Relaxed structures: Zr6AgIn

In Zr6AgIn, a fraction x of the Zr atoms was replaced by Ti. Every composition used one cell of 8 atoms with 6 of these sites, and the atoms and the lattice relaxed.

Zr6AgIn (Pm-3), relaxed in LDA (VASP):
{"group": "Pm-3", "cell": {"a": 5.471}, "sites": [["Ag", "1a", 0, 0, 0], ["In", "1b", 0.5, 0.5, 0.5], ["Zr", "6f", 0, 0.5, 0.247]]}

Zr6AgIn (Pm-3), relaxed in r2SCAN+D3(BJ)-ATM (our DFT code):
{"group": "Pm-3", "cell": {"a": 5.567}, "sites": [["Ag", "1a", 0, 0, 0], ["In", "1b", 0.5, 0.5, 0.5], ["Zr", "6f", 0, 0.5, 0.2468]]}

Zr6AgIn (Pm-3), relaxed in TM (VASP):
{"group": "Pm-3", "cell": {"a": 5.558}, "sites": [["Ag", "1a", 0, 0, 0], ["In", "1b", 0.5, 0.5, 0.5], ["Zr", "6f", 0, 0.5, 0.2473]]}

Zr4Ti2AgIn (Pm), relaxed in PBEsol (our DFT code):
{"group": "Pm", "cell": {"a": 5.372, "b": 5.426, "c": 5.392, "beta": 90.23}, "sites": [["Ag", "1a", 0.0008, 0, 0.9979], ["In", "1b", 0.4976, 0.5, 0.5028], ["Ti", "1a", 0.2521, 0, 0.5055], ["Ti", "1b", 0.0025, 0.5, 0.7482], ["Zr", "1a", 0.7611, 0, 0.5051], ["Zr", "1b", 0.0001, 0.5, 0.2442], ["Zr", "2c", 0.4929, 0.2465, 0.9982]]}

Zr3Ti3AgIn (R3), relaxed in PBEsol (our DFT code):
{"group": "R3", "cell": {"a": 7.522, "c": 9.268}, "sites": [["Ag", "3a", 0, 0, 0.0023], ["In", "3a", 0, 0, 0.4968], ["Ti", "9b", 0.0025, 0.2459, 0.2493], ["Zr", "9b", 0.008, 0.7507, 0.751]]}

Zr3Ti3AgIn (R3), relaxed in LDA (VASP):
{"group": "R3", "cell": {"a": 7.447, "c": 9.172}, "sites": [["Ag", "3a", 0, 0, 0.0025], ["In", "3a", 0, 0, 0.4963], ["Ti", "9b", 0.0026, 0.2459, 0.2492], ["Zr", "9b", 0.0083, 0.7511, 0.7512]]}

Zr3Ti3AgIn (R3), relaxed in r2SCAN+D3(BJ)-ATM (our DFT code):
{"group": "R3", "cell": {"a": 7.576, "c": 9.34}, "sites": [["Ag", "3a", 0, 0, 0.0018], ["In", "3a", 0, 0, 0.4974], ["Ti", "9b", 0.0031, 0.2456, 0.2492], ["Zr", "9b", 0.0093, 0.7506, 0.7511]]}

Zr3Ti3AgIn (R3), relaxed in TM (VASP):
{"group": "R3", "cell": {"a": 7.574, "c": 9.33}, "sites": [["Ag", "3a", 0, 0, 0.0021], ["In", "3a", 0, 0, 0.4972], ["Ti", "9b", 0.003, 0.2464, 0.2493], ["Zr", "9b", 0.008, 0.7505, 0.7509]]}

Zr3Ti3AgIn (R3), relaxed in HSE06 (our DFT code):
{"group": "R3", "cell": {"a": 7.612, "c": 9.388}, "sites": [["Ag", "3a", 0, 0, 0.0016], ["In", "3a", 0, 0, 0.4985], ["Ti", "9b", 0.0045, 0.246, 0.2492], ["Zr", "9b", 0.0117, 0.7508, 0.7508]]}

ZrTi5AgIn (Pmm2), relaxed in PBEsol (our DFT code):
{"group": "Pmm2", "cell": {"a": 5.177, "b": 5.201, "c": 5.203}, "sites": [["Ag", "1a", 0, 0, 0.996], ["In", "1d", 0.5, 0.5, 0.5046], ["Ti", "1c", 0.5, 0, 0.7482], ["Ti", "2f", 0.2439, 0.5, 0.9977], ["Ti", "2g", 0, 0.2477, 0.5078], ["Zr", "1c", 0.5, 0, 0.2402]]}

Ti6AgIn (Pm-3), relaxed in PBEsol (our DFT code):
{"group": "Pm-3", "cell": {"a": 5.119}, "sites": [["Ag", "1a", 0, 0, 0], ["In", "1b", 0.5, 0.5, 0.5], ["Ti", "6f", 0, 0.5, 0.2455]]}

Ti6AgIn (Pm-3), relaxed in r2SCAN+D3(BJ)-ATM (our DFT code):
{"group": "Pm-3", "cell": {"a": 5.151}, "sites": [["Ag", "1a", 0, 0, 0], ["In", "1b", 0.5, 0.5, 0.5], ["Ti", "6f", 0, 0.5, 0.2452]]}

Ti6AgIn (Pm-3), relaxed in HSE06 (our DFT code):
{"group": "Pm-3", "cell": {"a": 5.172}, "sites": [["Ag", "1a", 0, 0, 0], ["In", "1b", 0.5, 0.5, 0.5], ["Ti", "6f", 0, 0.5, 0.2454]]}
